Relaxed structures from a DFT study of C on B's site in BN (F-43m)

They can include metastable forms and reference structures, such as a clean host or a free molecule. Learned potentials proposed many of the starting structures, and made any amorphous part.

A periodic cell (B139CN140, charge -1), relaxed in r2SCAN:
280
Lattice="0 -10.829 -7.2194 10.829 7.2194 0 7.2194 0 10.829" pbc="T T T"
N 9.902 -4.541 -6.361
N 2.735 -8.097 -6.308
N 0.988 -9.839 -6.229
B 3.614 -9.015 -5.404
B 1.816 -7.216 -5.406
B 5.414 -7.218 -5.409
B 7.209 -5.416 -5.409
B 9.042 -3.594 -5.43
B 10.881 -1.814 -5.425
N 2.734 -9.917 -4.484
N 0.911 -8.094 -4.485
N 4.521 -8.116 -4.503
N 2.717 -6.31 -4.507
N 6.315 -6.315 -4.505
N 4.518 -4.51 -4.51
N 8.131 -4.511 -4.524
N 6.32 -2.707 -4.514
N 9.934 -2.707 -4.518
B 1.813 -9.013 -3.607
B 3.614 -7.213 -3.604
B 7.219 -7.218 -3.606
B 1.811 -5.409 -3.608
B 5.415 -5.412 -3.605
B 9.027 -5.411 -3.616
B 3.609 -3.61 -3.609
B 7.226 -3.608 -3.614
B 10.831 -3.606 -3.621
B 5.415 -1.805 -3.608
B 9.034 -1.806 -3.616
B 10.84 0.009 -3.604
N 2.713 -8.113 -2.698
N 6.321 -8.12 -2.702
N 4.519 -6.315 -2.701
N 8.124 -6.316 -2.708
N 2.721 -4.519 -2.705
N 6.322 -4.51 -2.707
N 9.925 -4.512 -2.709
N 4.516 -2.706 -2.707
N 8.125 -2.707 -2.709
N 11.73 -2.703 -2.71
N 6.32 -0.903 -2.708
N 9.928 -0.9 -2.706
N 8.121 0.901 -2.709
N 11.733 0.913 -2.698
B 3.61 -9.018 -1.804
B 5.416 -7.217 -1.802
B 3.611 -5.41 -1.805
B 7.221 -5.414 -1.804
B 10.826 -5.414 -1.809
B 1.786 -3.588 -1.832
B 5.415 -3.607 -1.805
B 9.025 -3.61 -1.807
B 12.628 -3.606 -1.813
B 3.607 -1.803 -1.802
B 7.221 -1.805 -1.806
B 10.829 -1.802 -1.808
B 5.413 -0.002 -1.803
B 9.025 0 -1.806
B 12.635 0.009 -1.803
B 7.216 1.801 -1.805
B 10.829 1.815 -1.804
N 4.512 -8.116 -0.9
N 8.123 -8.123 -0.899
N 2.707 -6.311 -0.898
N 6.319 -6.318 -0.898
N 9.925 -6.318 -0.903
N 4.516 -4.51 -0.9
N 8.123 -4.513 -0.902
N 11.726 -4.512 -0.907
N 2.707 -2.699 -0.901
N 6.32 -2.707 -0.902
N 9.926 -2.707 -0.903
N 13.526 -2.704 -0.909
N 0.971 -0.883 -0.882
N 4.517 -0.902 -0.9
N 8.122 -0.903 -0.902
N 11.729 -0.898 -0.902
N 6.315 0.9 -0.901
N 9.924 0.903 -0.901
N 8.112 2.7 -0.903
N 11.727 2.714 -0.902
N 9.876 4.483 -0.871
B 5.409 -9.022 -0.002
B 3.607 -7.213 0.001
B 7.221 -7.225 0.006
B 5.415 -5.413 0.003
B 9.023 -5.417 0.001
B 12.627 -5.416 -0.005
B 3.607 -3.603 -0.004
B 7.22 -3.609 0.001
B 10.826 -3.61 -0.002
B 14.421 -3.609 -0.015
B 1.825 -1.791 0.018
B 5.414 -1.804 0.001
B 9.023 -1.804 0
B 12.628 -1.801 -0.003
B 3.61 0.004 0.007
B 7.218 -0.001 0.001
B 10.826 0.004 -0.001
B 5.41 1.802 0.004
B 9.021 1.804 0
B 12.63 1.815 -0.004
B 7.203 3.596 0.001
B 10.822 3.611 -0.007
B 8.957 5.369 0.01
N 6.317 -8.134 0.911
N 4.514 -6.318 0.905
N 8.122 -6.32 0.905
N 11.727 -6.32 0.9
N 2.707 -4.508 0.902
N 6.319 -4.512 0.904
N 9.925 -4.513 0.902
N 13.523 -4.514 0.893
N 4.514 -2.705 0.905
N 8.123 -2.707 0.904
N 11.727 -2.706 0.9
N 15.302 -2.693 0.883
N 2.72 -0.893 0.916
N 6.318 -0.902 0.905
N 9.925 -0.902 0.903
N 13.528 -0.895 0.903
N 4.516 0.904 0.909
N 8.12 0.901 0.905
N 11.728 0.907 0.903
N 6.311 2.701 0.906
N 9.922 2.706 0.907
N 8.084 4.493 0.916
N 11.733 4.519 0.899
B 7.236 -9.039 1.817
B 5.419 -7.224 1.809
B 9.023 -7.229 1.814
B 3.61 -5.413 1.804
B 7.22 -5.417 1.808
B 10.826 -5.418 1.805
B 5.414 -3.608 1.805
B 9.024 -3.611 1.807
B 12.627 -3.61 1.801
B 16.176 -3.599 1.759
B 3.611 -1.794 1.808
B 7.219 -1.805 1.807
B 10.827 -1.803 1.805
B 14.426 -1.799 1.801
B 1.797 0.05 1.794
B 5.415 0.002 1.809
B 9.022 0 1.807
B 12.63 0.005 1.804
B 7.217 1.803 1.808
B 10.826 1.807 1.805
B 9.017 3.606 1.806
B 12.635 3.615 1.802
B 10.844 5.427 1.79
N 6.293 -9.97 2.678
N 8.123 -8.13 2.714
N 6.318 -6.318 2.708
N 9.929 -6.318 2.708
N 4.512 -4.512 2.707
N 8.123 -4.513 2.708
N 11.729 -4.512 2.705
N 15.295 -4.519 2.698
N 6.318 -2.707 2.708
N 9.927 -2.707 2.707
N 13.528 -2.704 2.705
N 4.518 -0.9 2.714
N 8.122 -0.903 2.71
N 11.728 -0.9 2.707
N 15.349 -0.914 2.707
N 6.319 0.903 2.713
N 9.924 0.903 2.709
N 13.538 0.901 2.707
N 8.12 2.705 2.712
N 11.731 2.71 2.706
N 9.925 4.52 2.696
N 13.537 4.515 2.707
N 11.73 6.325 2.701
B 7.225 -7.231 3.611
B 10.834 -7.217 3.619
B 5.417 -5.415 3.61
B 9.026 -5.42 3.612
B 12.632 -5.415 3.611
B 7.221 -3.611 3.612
B 10.829 -3.611 3.61
B 14.425 -3.613 3.605
B 5.416 -1.803 3.612
B 9.023 -1.807 3.614
B 12.632 -1.804 3.608
B 16.262 -1.819 3.624
B 3.614 0.01 3.615
B 7.219 -0.001 3.614
B 10.826 0 3.612
B 14.444 -0.004 3.61
B 5.417 1.808 3.615
B 9.022 1.803 3.614
B 12.634 1.805 3.609
B 10.829 3.614 3.605
B 14.439 3.612 3.609
B 12.631 5.424 3.601
B 9.017 -9.037 3.659
N 8.126 -6.322 4.51
N 11.739 -6.311 4.514
N 6.319 -4.514 4.51
N 9.931 -4.514 4.509
N 13.531 -4.51 4.514
N 4.512 -2.708 4.512
N 8.123 -2.709 4.513
N 11.734 -2.706 4.509
N 15.345 -2.71 4.508
N 6.318 -0.902 4.515
N 9.926 -0.903 4.513
N 13.538 -0.903 4.511
N 17.155 -0.908 4.511
N 4.519 0.906 4.521
N 8.122 0.901 4.516
N 11.731 0.902 4.512
N 15.344 0.9 4.511
N 9.926 2.709 4.511
N 13.536 2.707 4.511
N 11.729 4.514 4.508
N 13.533 6.319 4.51
B 7.227 -5.419 5.413
B 10.833 -5.412 5.418
B 5.42 -3.61 5.417
B 9.028 -3.614 5.418
B 12.633 -3.609 5.416
B 7.219 -1.808 5.422
B 10.828 -1.809 5.416
B 14.442 -1.805 5.414
B 5.414 0.001 5.417
B 9.02 -0.007 5.423
B 12.634 -0.001 5.416
B 16.255 -0.006 5.413
B 7.219 1.804 5.419
B 10.828 1.803 5.416
B 14.442 1.804 5.414
B 9.024 3.609 5.415
B 12.632 3.609 5.411
B 14.434 5.416 5.41
N 8.126 -4.526 6.303
N 6.317 -2.709 6.315
N 9.94 -2.709 6.307
N 8.118 -0.906 6.322
N 11.733 -0.904 6.317
N 15.344 -0.904 6.315
N 6.316 0.906 6.319
N 9.926 0.9 6.319
N 13.537 0.901 6.315
N 17.149 0.902 6.317
N 11.729 2.706 6.316
N 15.341 2.706 6.315
N 13.531 4.51 6.314
N 15.331 6.316 6.31
B 7.247 -3.598 7.232
B 9.004 -1.835 7.241
B 7.213 -0.009 7.221
B 10.826 -0.006 7.226
B 14.442 -0.001 7.218
B 9.025 1.801 7.224
B 12.632 1.801 7.22
B 16.25 1.807 7.219
B 10.826 3.606 7.22
B 14.437 3.607 7.217
B 16.243 5.41 7.212
N 8.159 -2.757 8.073
N 6.266 -0.872 8.093
N 9.927 -0.904 8.129
N 8.125 0.897 8.129
N 11.732 0.901 8.123
N 9.927 2.705 8.124
N 13.533 2.704 8.12
N 17.146 2.706 8.122
N 15.335 4.509 8.118
B 9.044 0.016 9.038
B 10.829 1.804 9.035
B 12.629 3.605 9.024
B 16.243 3.602 9.02
B 14.419 5.408 9.017
B 6.968 -1.545 9.284
N 9.939 0.912 9.936
N 11.734 2.708 9.928
N 13.526 4.505 9.924
C 17.712 6.821 10.43

A periodic cell (B139CN140, atomic moments summing to 0.7 μB), relaxed in r2SCAN:
280
Lattice="0 -10.829 -7.2194 10.829 7.2194 0 7.2194 0 10.829" pbc="T T T"
N 9.917 -4.521 -6.373
N 2.736 -8.093 -6.307
N 1.005 -9.824 -6.213
B 3.617 -9.014 -5.404
B 1.815 -7.211 -5.404
B 5.418 -7.215 -5.411
B 7.22 -5.413 -5.417
B 9.035 -3.59 -5.421
B 10.874 -1.797 -5.407
N 2.736 -9.916 -4.483
N 0.912 -8.092 -4.483
N 4.521 -8.114 -4.504
N 2.715 -6.307 -4.504
N 6.322 -6.312 -4.51
N 4.516 -4.507 -4.508
N 8.135 -4.509 -4.525
N 6.319 -2.706 -4.511
N 9.936 -2.705 -4.517
B 1.815 -9.013 -3.602
B 3.616 -7.213 -3.603
B 7.223 -7.216 -3.608
B 1.808 -5.41 -3.606
B 5.419 -5.41 -3.607
B 9.029 -5.409 -3.612
B 3.611 -3.606 -3.606
B 7.226 -3.606 -3.612
B 10.832 -3.605 -3.614
B 5.414 -1.803 -3.607
B 9.031 -1.803 -3.613
B 10.838 0.008 -3.601
N 2.715 -8.114 -2.697
N 6.322 -8.117 -2.703
N 4.518 -6.31 -2.701
N 8.125 -6.313 -2.708
N 2.709 -4.507 -2.702
N 6.322 -4.508 -2.706
N 9.928 -4.51 -2.708
N 4.511 -2.703 -2.704
N 8.126 -2.706 -2.708
N 11.734 -2.704 -2.706
N 6.317 -0.903 -2.707
N 9.93 -0.9 -2.705
N 8.12 0.9 -2.708
N 11.735 0.912 -2.697
B 3.613 -9.021 -1.8
B 5.419 -7.216 -1.801
B 3.612 -5.41 -1.8
B 7.223 -5.412 -1.803
B 10.828 -5.413 -1.806
B 1.802 -3.609 -1.803
B 5.416 -3.605 -1.802
B 9.027 -3.609 -1.805
B 12.632 -3.607 -1.807
B 3.607 -1.8 -1.8
B 7.221 -1.804 -1.805
B 10.831 -1.803 -1.805
B 5.413 0 -1.803
B 9.025 -0.001 -1.806
B 12.638 0.005 -1.8
B 7.216 1.801 -1.807
B 10.83 1.806 -1.803
N 4.517 -8.119 -0.897
N 8.123 -8.121 -0.9
N 2.711 -6.313 -0.897
N 6.32 -6.316 -0.897
N 9.926 -6.317 -0.902
N 4.513 -4.507 -0.899
N 8.124 -4.511 -0.9
N 11.73 -4.512 -0.904
N 2.694 -2.694 -0.9
N 6.319 -2.705 -0.901
N 9.928 -2.707 -0.901
N 13.535 -2.707 -0.903
N 0.846 -0.912 -0.912
N 4.511 -0.9 -0.9
N 8.123 -0.902 -0.902
N 11.733 -0.9 -0.9
N 6.315 0.901 -0.903
N 9.927 0.903 -0.901
N 8.117 2.702 -0.905
N 11.731 2.709 -0.9
N 9.916 4.495 -0.911
B 5.416 -9.026 0
B 3.613 -7.218 0.004
B 7.223 -7.222 0.006
B 5.417 -5.412 0.004
B 9.025 -5.415 0.002
B 12.63 -5.417 -0.003
B 3.607 -3.603 0.003
B 7.221 -3.608 0.002
B 10.829 -3.61 0
B 14.431 -3.614 -0.008
B 1.798 -1.794 0.018
B 5.414 -1.802 0.001
B 9.025 -1.804 0
B 12.634 -1.805 0
B 3.605 0.004 0.005
B 7.219 0 0
B 10.83 0 0.001
B 5.412 1.804 0.002
B 9.023 1.803 -0.001
B 12.636 1.806 0.003
B 7.211 3.602 -0.004
B 10.827 3.604 -0.002
B 8.996 5.387 -0.02
N 6.319 -8.134 0.915
N 4.516 -6.318 0.906
N 8.122 -6.318 0.907
N 11.728 -6.318 0.901
N 2.708 -4.51 0.904
N 6.318 -4.51 0.905
N 9.927 -4.512 0.904
N 13.531 -4.515 0.898
N 4.51 -2.703 0.903
N 8.123 -2.706 0.904
N 11.732 -2.707 0.903
N 15.332 -2.711 0.893
N 2.702 -0.892 0.905
N 6.317 -0.901 0.903
N 9.927 -0.902 0.903
N 13.538 -0.903 0.904
N 4.513 0.905 0.906
N 8.122 0.903 0.903
N 11.733 0.903 0.904
N 6.316 2.707 0.903
N 9.926 2.707 0.902
N 8.112 4.504 0.898
N 11.729 4.516 0.902
B 7.238 -9.03 1.816
B 5.419 -7.222 1.81
B 9.025 -7.223 1.812
B 3.612 -5.415 1.807
B 7.22 -5.415 1.808
B 10.828 -5.416 1.806
B 5.414 -3.607 1.806
B 9.024 -3.609 1.806
B 12.632 -3.611 1.804
B 16.216 -3.63 1.777
B 3.606 -1.797 1.806
B 7.219 -1.804 1.805
B 10.829 -1.805 1.805
B 14.438 -1.808 1.805
B 1.812 0.046 1.813
B 5.415 0.003 1.806
B 9.024 0 1.805
B 12.635 -0.001 1.806
B 7.219 1.806 1.805
B 10.83 1.804 1.805
B 9.024 3.609 1.802
B 12.636 3.61 1.806
B 10.847 5.426 1.799
N 6.307 -9.983 2.697
N 8.124 -8.127 2.717
N 6.318 -6.317 2.709
N 9.929 -6.315 2.711
N 4.512 -4.512 2.707
N 8.122 -4.511 2.709
N 11.731 -4.511 2.708
N 15.324 -4.521 2.698
N 6.317 -2.706 2.708
N 9.927 -2.706 2.708
N 13.536 -2.708 2.707
N 4.514 -0.899 2.709
N 8.122 -0.901 2.708
N 11.732 -0.902 2.708
N 15.353 -0.916 2.709
N 6.319 0.905 2.709
N 9.927 0.903 2.707
N 13.54 0.899 2.708
N 8.123 2.71 2.707
N 11.732 2.708 2.706
N 9.928 4.524 2.694
N 13.535 4.514 2.706
N 11.732 6.327 2.703
B 7.224 -7.224 3.613
B 10.837 -7.211 3.618
B 5.416 -5.416 3.609
B 9.025 -5.414 3.612
B 12.634 -5.413 3.611
B 7.219 -3.61 3.61
B 10.829 -3.609 3.611
B 14.433 -3.612 3.607
B 5.413 -1.803 3.609
B 9.024 -1.804 3.61
B 12.633 -1.805 3.611
B 16.255 -1.811 3.627
B 3.618 0.009 3.618
B 7.22 0.001 3.61
B 10.829 0 3.61
B 14.443 -0.005 3.612
B 5.42 1.809 3.614
B 9.025 1.807 3.609
B 12.635 1.804 3.61
B 10.831 3.615 3.605
B 14.438 3.61 3.608
B 12.634 5.422 3.605
B 9.032 -9.017 3.656
N 8.125 -6.316 4.514
N 11.74 -6.307 4.516
N 6.316 -4.513 4.511
N 9.928 -4.51 4.514
N 13.538 -4.51 4.512
N 4.511 -2.709 4.509
N 8.122 -2.707 4.513
N 11.732 -2.706 4.514
N 15.344 -2.708 4.51
N 6.318 -0.902 4.512
N 9.926 -0.902 4.513
N 13.537 -0.904 4.513
N 17.156 -0.907 4.513
N 4.521 0.907 4.521
N 8.123 0.904 4.513
N 11.731 0.902 4.512
N 15.344 0.899 4.512
N 9.927 2.711 4.509
N 13.536 2.706 4.511
N 11.731 4.515 4.509
N 13.537 6.319 4.512
B 7.221 -5.417 5.413
B 10.833 -5.409 5.419
B 5.412 -3.613 5.41
B 9.024 -3.61 5.415
B 12.635 -3.607 5.416
B 7.218 -1.806 5.412
B 10.828 -1.804 5.416
B 14.439 -1.803 5.417
B 5.416 0.001 5.415
B 9.024 0.001 5.414
B 12.633 0 5.416
B 16.25 -0.004 5.415
B 7.222 1.807 5.416
B 10.829 1.806 5.413
B 14.438 1.802 5.413
B 9.026 3.612 5.414
B 12.632 3.609 5.412
B 14.436 5.414 5.409
N 8.122 -4.513 6.316
N 6.314 -2.712 6.312
N 9.926 -2.706 6.319
N 8.121 -0.903 6.317
N 11.728 -0.902 6.321
N 15.342 -0.904 6.316
N 6.319 0.902 6.319
N 9.925 0.903 6.318
N 13.535 0.901 6.316
N 17.148 0.903 6.318
N 11.729 2.707 6.316
N 15.339 2.704 6.315
N 13.534 4.511 6.314
N 15.338 6.314 6.312
B 7.215 -3.618 7.212
B 9.021 -1.805 7.219
B 7.217 -0.002 7.214
B 10.824 0.002 7.224
B 14.439 -0.002 7.218
B 9.025 1.807 7.22
B 12.631 1.803 7.219
B 16.242 1.8 7.217
B 10.827 3.609 7.22
B 14.434 3.605 7.215
B 16.236 5.407 7.207
N 8.117 -2.717 8.113
N 6.308 -0.912 8.105
N 9.913 -0.901 8.134
N 8.121 0.901 8.125
N 11.728 0.902 8.125
N 9.925 2.706 8.123
N 13.533 2.705 8.12
N 17.143 2.703 8.119
N 15.335 4.507 8.116
B 7.199 -1.833 8.997
B 9.018 0.018 9.035
B 10.824 1.806 9.031
B 12.629 3.607 9.023
B 16.236 3.598 9.017
B 14.426 5.407 9.016
N 9.921 0.903 9.937
N 11.732 2.708 9.929
N 13.532 4.509 9.924
C 17.873 7.045 10.654

A periodic cell (B63CN64, net moment 1 μB), relaxed in HSE06:
128
Lattice="-7.2194 0 7.2194 0 7.2194 7.2194 -7.2194 7.2194 0" pbc="T T T"
B -1.794 1.8 0.019
B -3.606 3.612 0.006
B -5.419 5.424 0.019
B -1.794 0.016 1.801
B -3.608 1.806 1.808
B -5.412 3.61 1.808
B -7.202 5.424 1.801
N -2.705 2.705 2.705
N -4.513 4.513 2.705
N -6.315 6.327 2.702
N -8.111 8.122 2.702
B -5.412 1.806 3.613
B -7.214 3.612 3.614
B -3.61 3.607 3.609
B -9.017 5.421 3.613
B -5.416 5.419 3.607
B -1.81 5.408 3.6
B -10.826 7.223 3.614
B -7.214 7.223 3.608
B -9.018 9.021 3.607
N -4.513 2.705 4.513
N -6.316 4.512 4.512
N -2.711 4.507 4.508
N -8.117 6.32 4.513
N -4.514 6.317 4.51
N -9.925 8.121 4.512
N -6.312 8.125 4.513
N -8.12 9.923 4.51
B -5.419 0.017 5.427
B -7.201 1.799 5.427
B -9.017 3.611 5.423
B -5.415 3.606 5.421
B -10.826 5.421 5.423
B -7.217 5.416 5.418
B -3.62 5.408 5.41
B -0.016 5.392 5.394
B -9.021 7.22 5.418
B -5.414 7.22 5.415
B -1.826 7.202 5.394
B -10.832 9.022 5.421
B -7.217 9.023 5.415
B -3.605 9.025 5.42
B -9.029 10.817 5.41
B -5.412 10.833 5.421
N -6.315 2.703 6.327
N -8.117 4.513 6.32
N -4.514 4.51 6.317
N -9.924 6.32 6.32
N -6.315 6.318 6.318
N -2.72 6.308 6.309
N -11.735 8.123 6.326
N -8.12 8.122 6.318
N -4.51 8.123 6.318
N -9.927 9.924 6.317
N -6.315 9.928 6.318
N -8.129 11.717 6.308
C -0.171 7.047 7.051
B -7.214 3.606 7.225
B -9.021 5.416 7.222
B -5.414 5.413 7.222
B -1.827 5.391 7.203
B -10.831 7.223 7.225
B -7.218 7.219 7.221
B -3.613 7.217 7.219
B -9.024 9.024 7.222
B -5.413 9.024 7.222
B -10.825 10.832 7.226
B -7.221 10.824 7.219
B -12.625 9.031 7.265
N -8.11 2.702 8.123
N -9.925 4.512 8.122
N -6.312 4.513 8.125
N -11.735 6.327 8.123
N -8.12 6.318 8.123
N -4.51 6.318 8.123
N -9.924 8.125 8.125
N -6.315 8.123 8.123
N -2.703 8.121 8.121
N -8.119 9.928 8.123
N -4.51 9.927 8.122
N -11.704 9.953 8.131
N -9.925 11.732 8.121
N -6.316 11.734 8.121
N -8.127 13.529 8.064
N -13.432 8.225 8.223
B -9.018 3.605 9.024
B -10.832 5.419 9.024
B -7.217 5.413 9.025
B -9.024 7.22 9.026
B -5.413 7.22 9.027
B -12.626 7.263 9.032
B -14.393 9.03 9.032
B -10.82 9.034 9.036
B -7.217 9.025 9.027
B -12.622 10.837 9.036
B -9.019 10.833 9.027
B -10.824 12.637 9.027
N -8.12 4.51 9.924
N -9.927 6.317 9.924
N -6.315 6.318 9.928
N -8.119 8.123 9.928
N -4.51 8.122 9.928
N -9.914 9.935 9.935
N -6.315 9.927 9.928
N -11.722 11.742 9.935
N -8.116 11.743 9.92
N -9.914 13.54 9.92
N -11.704 8.131 9.953
N -13.526 9.953 9.953
B -10.825 7.224 10.833
B -7.221 7.217 10.826
B -12.622 9.034 10.839
B -9.019 9.025 10.835
B -14.433 10.831 10.833
B -10.82 10.836 10.838
B -12.632 12.638 10.835
N -8.129 6.309 11.718
N -9.924 8.121 11.732
N -6.316 8.121 11.735
N -11.722 9.935 11.743
N -8.116 9.92 11.743
N -13.536 11.733 11.733
N -9.92 11.737 11.737
N -11.737 13.54 11.743
N -8.126 8.065 13.531
N -9.914 9.92 13.541
N -11.737 11.743 13.541
N -13.592 13.531 13.532

A periodic cell (B63CN64, net moment 1 μB), relaxed in DD-RSH-CAM:
128
Lattice="-7.2194 0 7.2194 0 7.2194 7.2194 -7.2194 7.2194 0" pbc="T T T"
B -1.794 1.798 0.02
B -3.606 3.612 0.007
B -5.42 5.425 0.02
B -1.794 0.017 1.8
B -3.608 1.806 1.809
B -5.412 3.61 1.808
B -7.201 5.424 1.8
N -2.705 2.705 2.705
N -4.513 4.513 2.705
N -6.315 6.327 2.701
N -8.11 8.122 2.701
B -5.412 1.806 3.613
B -7.214 3.612 3.614
B -3.611 3.607 3.609
B -9.017 5.421 3.613
B -5.416 5.419 3.607
B -1.81 5.408 3.6
B -10.826 7.224 3.614
B -7.214 7.223 3.608
B -9.018 9.021 3.607
N -4.513 2.705 4.513
N -6.316 4.512 4.512
N -2.711 4.507 4.507
N -8.117 6.32 4.513
N -4.514 6.317 4.509
N -9.925 8.121 4.512
N -6.312 8.125 4.513
N -8.12 9.923 4.51
B -5.42 0.018 5.427
B -7.2 1.798 5.427
B -9.017 3.611 5.423
B -5.416 3.606 5.421
B -10.826 5.421 5.423
B -7.217 5.416 5.418
B -3.621 5.408 5.41
B -0.016 5.391 5.393
B -9.021 7.22 5.418
B -5.414 7.22 5.415
B -1.827 7.201 5.393
B -10.832 9.022 5.421
B -7.217 9.023 5.415
B -3.605 9.025 5.42
B -9.029 10.817 5.41
B -5.412 10.833 5.421
N -6.314 2.702 6.327
N -8.117 4.513 6.32
N -4.514 4.51 6.317
N -9.924 6.32 6.32
N -6.315 6.318 6.318
N -2.721 6.308 6.308
N -11.735 8.123 6.327
N -8.12 8.122 6.318
N -4.51 8.123 6.318
N -9.928 9.924 6.317
N -6.315 9.928 6.318
N -8.13 11.717 6.308
C -0.172 7.047 7.051
B -7.214 3.606 7.225
B -9.021 5.416 7.222
B -5.414 5.413 7.222
B -1.827 5.391 7.203
B -10.832 7.223 7.225
B -7.218 7.219 7.221
B -3.613 7.217 7.218
B -9.024 9.024 7.222
B -5.413 9.024 7.222
B -10.825 10.832 7.226
B -7.221 10.824 7.219
B -12.624 9.032 7.268
N -8.11 2.702 8.123
N -9.925 4.512 8.122
N -6.312 4.513 8.125
N -11.735 6.327 8.123
N -8.12 6.318 8.123
N -4.51 6.318 8.123
N -9.924 8.125 8.125
N -6.315 8.123 8.123
N -2.704 8.121 8.121
N -8.12 9.928 8.123
N -4.51 9.927 8.122
N -11.702 9.954 8.132
N -9.924 11.733 8.12
N -6.316 11.734 8.121
N -8.129 13.528 8.061
N -13.427 8.229 8.227
B -9.018 3.605 9.023
B -10.832 5.419 9.024
B -7.217 5.413 9.025
B -9.024 7.22 9.026
B -5.413 7.22 9.027
B -12.625 7.266 9.033
B -14.391 9.031 9.033
B -10.819 9.035 9.037
B -7.217 9.025 9.027
B -12.622 10.838 9.037
B -9.019 10.833 9.027
B -10.824 12.638 9.027
N -8.12 4.51 9.924
N -9.928 6.317 9.924
N -6.315 6.318 9.928
N -8.119 8.123 9.928
N -4.51 8.122 9.927
N -9.914 9.935 9.935
N -6.315 9.927 9.928
N -11.722 11.743 9.936
N -8.116 11.743 9.919
N -9.914 13.54 9.919
N -11.703 8.131 9.954
N -13.526 9.954 9.954
B -10.825 7.224 10.834
B -7.221 7.217 10.826
B -12.622 9.034 10.839
B -9.019 9.025 10.835
B -14.433 10.832 10.834
B -10.82 10.836 10.839
B -12.632 12.638 10.835
N -8.129 6.308 11.717
N -9.924 8.12 11.733
N -6.316 8.121 11.735
N -11.722 9.935 11.743
N -8.116 9.92 11.743
N -13.536 11.733 11.733
N -9.92 11.737 11.737
N -11.737 13.541 11.744
N -8.127 8.062 13.53
N -9.914 9.919 13.541
N -11.737 11.743 13.541
N -13.595 13.53 13.531

A periodic cell (B63CN64, charge +1), relaxed in HSE06:
128
Lattice="-7.2194 0 7.2194 0 7.2194 7.2194 -7.2194 7.2194 0" pbc="T T T"
B -1.811 1.811 0.021
B -3.61 3.609 0.007
B -5.408 5.407 0.021
B -1.811 0.02 1.812
B -3.614 1.808 1.81
B -0.02 1.81 1.811
B -5.411 3.605 1.809
B -1.809 3.614 1.81
B -7.2 5.408 1.811
B -3.606 5.41 1.809
B -5.409 7.198 1.81
N -2.708 2.707 2.707
N -4.511 4.51 2.708
N -6.315 6.315 2.707
N -8.123 8.123 2.707
B -3.61 0.005 3.61
B -5.411 1.808 3.606
B -1.809 1.808 3.615
B -7.214 3.609 3.61
B -3.609 3.609 3.611
B -0.005 3.609 3.61
B -9.023 5.416 3.612
B -5.41 5.41 3.615
B -1.809 5.411 3.607
B -7.219 7.219 3.616
B -3.61 7.214 3.61
B -5.416 9.021 3.611
N -4.512 2.707 4.511
N -6.316 4.511 4.511
N -2.707 4.511 4.511
N -8.121 6.317 4.511
N -4.511 6.316 4.511
N -9.927 8.121 4.512
N -6.317 8.121 4.511
N -8.123 9.926 4.511
B -5.409 0.02 5.409
B -7.2 1.81 5.41
B -3.606 1.808 5.412
B -9.022 3.61 5.417
B -5.41 3.613 5.412
B -1.808 3.605 5.412
B -10.828 5.416 5.417
B -7.218 5.415 5.417
B -3.613 5.41 5.412
B -0.019 5.408 5.41
B -9.023 7.219 5.417
B -5.416 7.218 5.416
B -1.81 7.199 5.409
B -7.22 9.023 5.416
B -3.61 9.022 5.417
B -5.416 10.827 5.417
N -6.316 2.707 6.314
N -8.121 4.511 6.317
N -4.512 4.512 6.316
N -9.927 6.316 6.317
N -6.317 6.316 6.316
N -2.707 6.315 6.315
N -11.731 8.123 6.314
N -8.121 8.121 6.316
N -4.511 8.121 6.316
N -9.927 9.926 6.316
N -6.317 9.926 6.317
N -8.123 11.731 6.315
B -5.409 1.81 7.2
B -7.219 3.615 7.22
B -3.61 3.609 7.215
B -9.023 5.416 7.221
B -5.416 5.415 7.22
B -1.81 5.409 7.2
B -10.823 7.219 7.22
B -7.219 7.219 7.22
B -3.615 7.219 7.22
C 0 7.218 7.218
B -9.023 9.022 7.219
B -5.415 9.022 7.221
B -7.219 10.823 7.22
N -8.124 2.707 8.123
N -9.927 4.512 8.121
N -6.318 4.511 8.12
N -11.731 6.315 8.122
N -8.121 6.317 8.121
N -4.512 6.317 8.12
N -13.57 8.087 8.087
N -9.927 8.121 8.12
N -6.317 8.121 8.121
N -2.707 8.123 8.123
N -11.739 9.919 8.12
N -8.121 9.927 8.12
N -4.512 9.926 8.122
N -9.919 11.738 8.12
N -6.315 11.73 8.123
N -8.089 13.569 8.089
B -5.417 3.61 9.023
B -7.22 5.415 9.024
B -3.611 5.416 9.023
B -9.023 7.219 9.024
B -5.416 7.22 9.023
B -10.828 9.022 9.023
B -7.218 9.023 9.024
B -9.022 10.827 9.023
N -8.122 4.512 9.927
N -9.927 6.316 9.925
N -6.317 6.317 9.926
N -11.739 8.119 9.918
N -8.121 8.121 9.926
N -4.512 8.121 9.926
N -13.537 9.919 9.918
N -9.926 9.926 9.925
N -6.316 9.926 9.926
N -11.732 11.731 9.925
N -8.121 11.738 9.919
N -9.92 13.537 9.919
B -5.416 5.416 10.828
B -7.219 7.219 10.824
B -9.023 9.021 10.828
B -10.829 10.828 10.83
N -8.123 6.315 11.73
N -9.92 8.119 11.737
N -6.315 8.123 11.73
N -11.732 9.925 11.731
N -8.121 9.919 11.737
N -13.537 11.737 11.737
N -9.926 11.731 11.731
N -11.738 13.537 11.737
N -9.92 9.919 13.537
N -11.738 11.738 13.537
N -8.089 8.088 13.569
N -13.568 13.568 13.569
